Relaxed structures: Y6PtTe3S2

In Y6PtTe3S2, one S atom in 8 was replaced by Cl or Br. All runs used one cell of 48 atoms, in which the atoms and the lattice relaxed.

Y6PtTe3S2 (C2/m), relaxed in r2SCAN:
{"group": "C2/m", "cell": {"a": 7.208, "b": 12.482, "c": 7.398, "beta": 109.04}, "sites": [["Pt", "2a", 0, 0, 0], ["S", "4g", 0, 0.3339, 0], ["Te", "2d", 0, 0.5, 0.5], ["Te", "4h", 0, 0.1718, 0.5], ["Y", "4i", 0.2478, 0.5, 0.2163], ["Y", "8j", 0.2319, 0.1617, 0.2133]]}

Y6PtTe3S2 (C2/m), relaxed in PBEsol:
{"group": "C2/m", "cell": {"a": 7.083, "b": 12.271, "c": 7.27, "beta": 109.13}, "sites": [["Pt", "2a", 0, 0, 0], ["S", "4g", 0, 0.334, 0], ["Te", "2d", 0, 0.5, 0.5], ["Te", "4h", 0, 0.1691, 0.5], ["Y", "4i", 0.2395, 0.5, 0.2171], ["Y", "8j", 0.2367, 0.1662, 0.2148]]}

Cl substituting for S in Y6PtTe3S2 (C2/m), 1 in 8, relaxed in r2SCAN:
48
Lattice="6.0225 6.2467 -6.9968 6.0225 -6.2467 -6.9968 -8.4246 6.2467 -7.0245" pbc="T T T"
Te 2.378 4.094 -17.493
Y -0.004 8.164 -15.558
Y 3.665 2.013 -15.51
Y 0.028 4.233 -15.494
Y 3.552 6.248 -15.528
Pt -2.399 0.004 -14.012
S 1.21 2.072 -14.014
S 8.433 2.076 -14
S -2.41 4.173 -14.008
S 4.829 4.173 -14.021
Pt 1.21 6.251 -14.014
S -2.4 8.319 -14.012
Y 9.704 0.001 -12.483
Y 2.548 0.091 -12.451
Y -1.245 2.013 -12.518
Y 5.987 2.026 -12.518
Y 2.391 4.233 -12.535
Y -1.132 6.248 -12.501
Y 2.423 8.164 -12.471
Y -1.349 10.484 -12.467
Te 3.605 -2.148 -10.524
Te 0.016 -0.007 -10.526
Te 7.209 -0.023 -10.521
Te -3.616 2.156 -10.503
Te 3.637 2.173 -10.486
Te 0.042 4.094 -10.536
Te 7.239 4.098 -10.48
Te -3.62 6.24 -10.506
Te 3.635 6.224 -10.483
Te 0.012 8.403 -10.529
Y -2.255 4.237 -8.565
Y -6.151 6.338 -8.581
Y 4.857 -4.221 -8.486
Y 1.254 -2.014 -8.502
Y 4.746 -0.009 -8.511
Y 1.257 2.011 -8.501
Y 4.873 4.232 -8.471
Y 1.14 6.248 -8.521
Pt 2.411 -0.003 -7.004
S -1.203 2.072 -7.02
Cl -4.813 4.173 -7.018
S 2.411 4.17 -7.004
Pt -1.205 6.251 -7.02
Y 3.567 -2.014 -5.505
Y 0.076 -0.009 -5.496
Y 3.565 2.011 -5.506
Y -0.051 4.232 -5.536
Te 1.184 2.173 -3.521

Cl substituting for S in Y6PtTe3S2 (C2/m), 1 in 8, relaxed in PBEsol:
48
Lattice="5.9256 6.1385 -6.8763 5.9256 -6.1385 -6.8763 -8.2624 6.1385 -6.8805" pbc="T T T"
Te 2.365 4.056 -17.172
Y 3.577 6.139 -15.252
Y -0.012 8.095 -15.273
Y 3.594 2.035 -15.236
Y 0.026 4.107 -15.218
S 1.21 2.045 -13.756
S 8.304 2.035 -13.754
S 4.764 4.104 -13.766
Pt 1.21 6.155 -13.756
Pt -2.324 0 -13.747
S -2.344 4.104 -13.746
Y 9.49 -0.002 -12.261
Y -1.173 2.035 -12.275
Y 5.925 2.046 -12.285
Y 2.395 4.107 -12.294
Y -1.156 6.139 -12.259
Y 2.447 0.082 -12.221
Y 2.432 8.095 -12.239
Y -1.267 10.235 -12.229
Te 3.56 -2.079 -10.328
Te 0.029 -0.009 -10.328
Te 7.097 -0.018 -10.337
Te -3.536 2.082 -10.306
Te 3.586 2.105 -10.3
Te 0.055 4.056 -10.339
Te 7.123 4.06 -10.303
Te -3.534 6.129 -10.307
Te 3.586 6.12 -10.295
Te 0.031 8.221 -10.329
Y 1.214 -2.038 -8.356
Y 4.736 -0.006 -8.372
Y 1.217 2.032 -8.359
Y -2.238 4.097 -8.406
Y 1.193 6.137 -8.37
Y -5.952 6.221 -8.414
Y 4.758 -4.092 -8.346
Y 4.772 4.104 -8.331
Pt 2.379 -0.005 -6.877
S -1.161 2.029 -6.887
S 5.919 2.029 -6.868
Cl -4.715 4.103 -6.879
S 2.379 4.098 -6.877
Pt -1.181 6.138 -6.888
Y 3.543 -2.038 -5.399
Y 0.022 -0.006 -5.383
Y 3.54 2.032 -5.396
Y -0.015 4.104 -5.424
Te 1.171 2.105 -3.454

Br substituting for S in Y6PtTe3S2 (C2/m), 1 in 8, relaxed in r2SCAN:
48
Lattice="6.0338 6.2584 -7.0017 6.0338 -6.2584 -7.0017 -8.4418 6.2584 -7.0306" pbc="T T T"
Te 2.36 4.099 -17.493
Y -0.019 8.142 -15.587
Y 3.676 2.016 -15.523
Y 0.016 4.237 -15.499
Y 3.555 6.258 -15.541
Pt -2.413 0.011 -14.02
S 1.211 2.077 -14.025
S 8.449 2.083 -14.011
S -2.422 4.181 -14.013
S 4.844 4.181 -14.038
Pt 1.211 6.252 -14.025
S -2.408 8.332 -14.019
Y 2.406 4.237 -12.551
Y 9.717 0.004 -12.489
Y -1.254 2.016 -12.527
Y 6.002 2.034 -12.53
Y -1.133 6.258 -12.509
Y 2.441 8.142 -12.463
Y -1.391 10.512 -12.454
Y 2.579 0.123 -12.442
Te 0.062 4.099 -10.557
Te 3.612 -2.155 -10.537
Te 0.017 -0.003 -10.535
Te 7.211 -0.037 -10.539
Te -3.623 2.162 -10.508
Te 3.656 2.188 -10.481
Te 7.252 4.104 -10.483
Te 3.653 6.222 -10.481
Te -3.629 6.255 -10.514
Te 0.011 8.42 -10.54
Y -2.221 4.253 -8.595
Y -6.191 6.381 -8.607
Y 4.862 -4.225 -8.489
Y 1.259 -2.016 -8.512
Y 4.751 -0.014 -8.514
Y 1.263 2.011 -8.506
Y 4.885 4.243 -8.466
Y 1.147 6.263 -8.53
Pt 2.415 -0.006 -7.009
S -1.204 2.073 -7.03
Br -4.823 4.183 -7.023
S 2.415 4.177 -7.009
Pt -1.199 6.27 -7.029
Y -0.056 4.243 -5.552
Y 3.57 -2.016 -5.506
Y 0.079 -0.014 -5.504
Y 3.567 2.011 -5.512
Te 1.173 2.188 -3.537

Br substituting for S in Y6PtTe3S2 (C2/m), 1 in 8, relaxed in PBEsol:
48
Lattice="5.9377 6.1516 -6.8799 5.9377 -6.1516 -6.8799 -8.2792 6.1516 -6.8842" pbc="T T T"
Te 2.343 4.062 -17.165
Y 3.584 6.149 -15.263
Y -0.032 8.067 -15.303
Y 3.606 2.04 -15.246
Y 0.009 4.116 -15.217
S 8.321 2.041 -13.761
S 1.213 2.054 -13.763
S 4.782 4.113 -13.782
Pt 1.213 6.159 -13.763
Pt -2.335 0.007 -13.749
S -2.35 8.18 -13.748
Y 9.504 0 -12.264
Y -1.18 2.04 -12.281
Y 5.94 2.056 -12.294
Y 2.416 4.116 -12.309
Y -1.159 6.149 -12.263
Y 2.481 0.124 -12.205
Y 2.457 8.067 -12.223
Y -1.316 10.263 -12.206
Te 7.094 -0.036 -10.357
Te 0.083 4.062 -10.361
Te 3.567 -2.085 -10.342
Te 0.033 -0.006 -10.336
Te -3.544 2.088 -10.308
Te 3.61 2.128 -10.29
Te 7.138 4.066 -10.3
Te -3.545 6.145 -10.31
Te 3.611 6.115 -10.285
Te 0.031 8.239 -10.338
Y 1.222 -2.042 -8.364
Y 4.74 -0.011 -8.372
Y 1.226 2.034 -8.363
Y -2.197 4.111 -8.44
Y 1.2 6.152 -8.378
Y -5.993 6.275 -8.441
Y 4.765 -4.095 -8.347
Y 4.788 4.115 -8.317
S 5.922 -2.039 -6.86
Pt 2.383 -0.007 -6.881
S -1.162 2.028 -6.898
Br -4.725 4.112 -6.883
S 2.383 4.107 -6.881
Pt -1.177 6.159 -6.897
Y 3.545 -2.042 -5.398
Y 0.027 -0.011 -5.39
Y 3.541 2.034 -5.399
Y -0.021 4.115 -5.445
Te 1.157 2.128 -3.472
